Monoclinic Ni5Pd3Ag2Cu2In4 from first principles

Ni5Pd3Ag2Cu2In4 was derived from Ni4AgCuSn2 (Pm; itself made from Ni3Sn by substitution) by replacing Sn by In, then replacing 37.5% of the Ni by Pd in an ordered pattern.

We optimised the atoms and lattice with plane-wave PBEsol, keeping the symmetry. For comparison we relaxed it with the machine-learned potential SevenNet-0.

Computing times, on virtual CPUs of a shared Intel Xeon (Granite Rapids) server
Method | k-points | One run
PBEsol | 7×5×5 | 3.3 min on 4 CPUs
r2SCAN | 7×5×5 | 2.2 min on 8 CPUs
SevenNet-0 | n/a | under 1 s on 1 CPU
One run is the wall time to compute the 16-atom cell from scratch, at fixed geometry with those k-points, plus any analysis of its bands, orbitals and charges, which differs between methods.

The density of states is a broadened average over interpolated bands, and can be 20% or more from the value at the Fermi level itself. The properties listed below are for a state with no moment on Ni.

The crystal is monoclinic (Cm). Its primitive cell in extended XYZ format, in Å:
16
Lattice="2.8517 0 -4.7137 -2.6362 -4.4057 -4.7666 -2.6362 4.4057 -4.7666" pbc="T T T"
Pd -1.206 2.203 -8.671
Pd -1.24 0 -5.529
Pd -3.876 0 -10.295
Ni -1.119 -2.203 -8.698
Ni 0.233 -0.033 -7.975
Ni -2.403 0.033 -12.742
Ni -1.414 -2.203 -3.96
Ni -1.36 2.203 -3.947
Cu -2.602 2.203 -6.263
Cu -2.594 -2.203 -6.24
Ag 1.562 0.025 -5.501
Ag -1.074 -0.025 -10.267
In 0.097 -2.203 -6.409
In 0.12 2.203 -6.359
In 0.074 0.06 -3.177
In -2.562 -0.06 -7.943

Formation energy (eV/atom): PBEsol gives −0.137, SevenNet-0 gives −0.122
Volume per atom (Å³): PBEsol gives 14.33, SevenNet-0 gives 15.15
Bulk modulus (GPa): SevenNet-0 gives 123
Density of states within 0.4 eV of E_F (states/eV per atom): PBEsol gives 0.55

It has no band gap in PBEsol, and the states at the Fermi level are mainly Ni d and In p.

At 0 K, SevenNet-0 finds no imaginary vibration in a supercell of 32 atoms. Its PBEsol energy of mixing from Ni4AgCuIn2 and Pd4AgCuIn2 in the Pm structure is +12 meV/atom.